Relaxed structures: Bi2Sb2S3Te3

In Bi2Sb2S3Te3, every Bi atom was replaced by Sc, As or In. Each began in the structure of Bi2Sb2S3Te3, and the atoms and the lattice relaxed within its symmetry.

Bi2Sb2S3Te3 (Cm), relaxed in PBEsol (VASP):
{"group": "Cm", "cell": {"a": 19.743, "b": 4.128, "c": 7.124, "beta": 97.18}, "sites": [["Bi", "2a", 0.1033, 0, 0.7075], ["Bi", "2a", 0.1063, 0.5, 0.1971], ["S", "2a", 0.1751, 0.5, 0.8927], ["S", "2a", 0.3246, 0.5, 0.6056], ["S", "2a", 0.3247, 0, 0.1073], ["Sb", "2a", 0.3897, 0.5, 0.2959], ["Sb", "2a", 0.3917, 0, 0.7972], ["Te", "2a", 0.199, 0, 0.4014], ["Te", "2a", 0.4917, 0.5, 0.9983], ["Te", "2a", 0.4939, 0, 0.497]]}

Sc2Sb2S3Te3 (Cm), relaxed in PBEsol (VASP):
{"group": "Cm", "cell": {"a": 19.616, "b": 3.987, "c": 6.894, "beta": 96.81}, "sites": [["S", "2a", 0.1716, 0.5, 0.8929], ["S", "2a", 0.1733, 0, 0.3898], ["S", "2a", 0.3414, 0, 0.1149], ["Sb", "2a", 0.1047, 0, 0.699], ["Sb", "2a", 0.1047, 0.5, 0.2036], ["Sc", "2a", 0.3966, 0.5, 0.2855], ["Sc", "2a", 0.398, 0, 0.8126], ["Te", "2a", 0.3184, 0.5, 0.6047], ["Te", "2a", 0.494, 0, 0.5], ["Te", "2a", 0.4974, 0.5, 0.9968]]}

As2Sb2S3Te3 (Cm), unstable to distortion according to a learned potential, relaxed in PBEsol (VASP):
{"group": "Cm", "cell": {"a": 19.42, "b": 3.951, "c": 6.839, "beta": 97.61}, "sites": [["As", "2a", 0.0936, 0, 0.713], ["As", "2a", 0.1134, 0.5, 0.1849], ["S", "2a", 0.165, 0.5, 0.8963], ["S", "2a", 0.319, 0, 0.1064], ["S", "2a", 0.322, 0.5, 0.5988], ["Sb", "2a", 0.3859, 0.5, 0.2955], ["Sb", "2a", 0.4031, 0, 0.7938], ["Te", "2a", 0.0034, 0, 0.0099], ["Te", "2a", 0.0063, 0.5, 0.4985], ["Te", "2a", 0.1883, 0, 0.4029]]}

In2Sb2S3Te3 (Cm), relaxed in PBEsol (VASP):
{"group": "Cm", "cell": {"a": 19.043, "b": 4.111, "c": 7.023, "beta": 94.46}, "sites": [["In", "2a", 0.1039, 0.5, 0.1949], ["In", "2a", 0.1099, 0, 0.7176], ["S", "2a", 0.1668, 0.5, 0.8879], ["S", "2a", 0.3244, 0.5, 0.6155], ["S", "2a", 0.3246, 0, 0.1086], ["Sb", "2a", 0.3924, 0, 0.8057], ["Sb", "2a", 0.3938, 0.5, 0.309], ["Te", "2a", 0.1857, 0, 0.3871], ["Te", "2a", 0.4993, 0.5, 0.9872], ["Te", "2a", 0.4993, 0, 0.4866]]}

In2Sb2S3Te3 (Cm), held on the lattice of Bi2Sb2S3Te3, relaxed in PBEsol (VASP):
{"group": "Cm", "cell": {"a": 19.736, "b": 4.128, "c": 7.125, "beta": 97.17}, "sites": [["In", "2a", 0.1015, 0.5, 0.1964], ["In", "2a", 0.1034, 0, 0.7157], ["S", "2a", 0.1586, 0.5, 0.8924], ["S", "2a", 0.3316, 0.5, 0.6064], ["S", "2a", 0.3323, 0, 0.102], ["Sb", "2a", 0.3967, 0, 0.797], ["Sb", "2a", 0.3969, 0.5, 0.299], ["Te", "2a", 0, 0.5, 0.4948], ["Te", "2a", 0.1796, 0, 0.3987], ["Te", "2a", 0.4994, 0.5, 0.9977]]}
